Computed properties of BaAlAuGa2 (Imm2)

This crystal was built from BaMgAuGa2 (Imm2) by replacing Mg by Al.

Our DFT code relaxed the cell in r2SCAN, with our DFT code's soft PAW datasets, plane waves to 500 eV, Gaussian smearing of 0.1 eV. A copy was also relaxed with PBEsol (our DFT code).

Computing times, on virtual CPUs of a shared AMD EPYC server
Method | k-points | One run
r2SCAN (our DFT code) | 8×8×8 | 62 s on 1 CPU
PBEsol (our DFT code) | 8×8×8 | 42 s on 1 CPU
r2SCAN+SOC (our DFT code) | 8×8×8 | 2.7 min on 8 CPUs
HSE06 (our DFT code) | 7×7×7 | 66 s on 4 CPUs
One run is the wall time to compute the 5-atom cell from scratch, at fixed geometry with those k-points, plus any analysis of its bands, orbitals and charges, which differs between methods.

The plasma energy is the unscreened one, from the bands' slopes on the Fermi surface, which was sampled on a fine grid of its own, and not on the k-mesh. It is not the plasmon's energy, which is shifted by transitions between bands. Among metals that have been measured, Drude fits to optical data mostly come within 10% of such values for simple and noble metals. They are up to about 40% lower for transition metals and their compounds, and lower still for strongly correlated ones. The mean over directions is a root mean square. Spin-orbit coupling can matter with Au: in tests on metals with 5d elements, it lowered the plasma energy by 5% typically and 17% at most. The resistivity is only the part that phonons cause in a perfect, ordered crystal, by the Boltzmann equation with harmonic phonons and no thermal expansion. In tests, half of 74 compounds measured 1.1 to 2 times r2SCAN's value, or 1.2 to 2.1 times PBEsol's, in part from their defects. A quarter measured more, carbides often several times as much, and a few about a third less than was computed. Spin-orbit coupling is left out, and can matter with Au: in tests with Ta, W, Re, Ir and Pt, leaving it out put the resistivity 4 to 36% low. The mean over directions is the inverse of the mean conductivity, and is near a polycrystal's value.

The crystal is orthorhombic (Imm2). Its primitive cell in POSCAR format:
BaAlAuGa2
1.0
-4.4478 0 0
0 4.5168 0
2.2239 -2.2584 -5.6222
Al Ga Ba Au
1 2 1 1
Direct
0.7507 0.2507 0.5013
0.6142 0.6142 0.2285
0.2481 0.7481 0.4962
0.0024 0.0024 0.0049
0.3709 0.3709 0.7419

At 0 K, r2SCAN finds no imaginary vibration in a supercell of 135 atoms.

Method | Formation energy (eV/atom) | Volume per atom (Å³) | Resistivity from phonons at 300 K (mean over directions), in μΩ cm | Drude plasma energy (mean over directions), in eV
r2SCAN | −0.576 | 22.59 | 22.3 | 5.18
PBEsol | −0.554 | 21.96 | 21.4 | 5.07

It has no band gap in r2SCAN. It has none in HSE06 either. VdW-DF2 in the program VASP disagrees on the volume per atom, giving 25.91 Å³.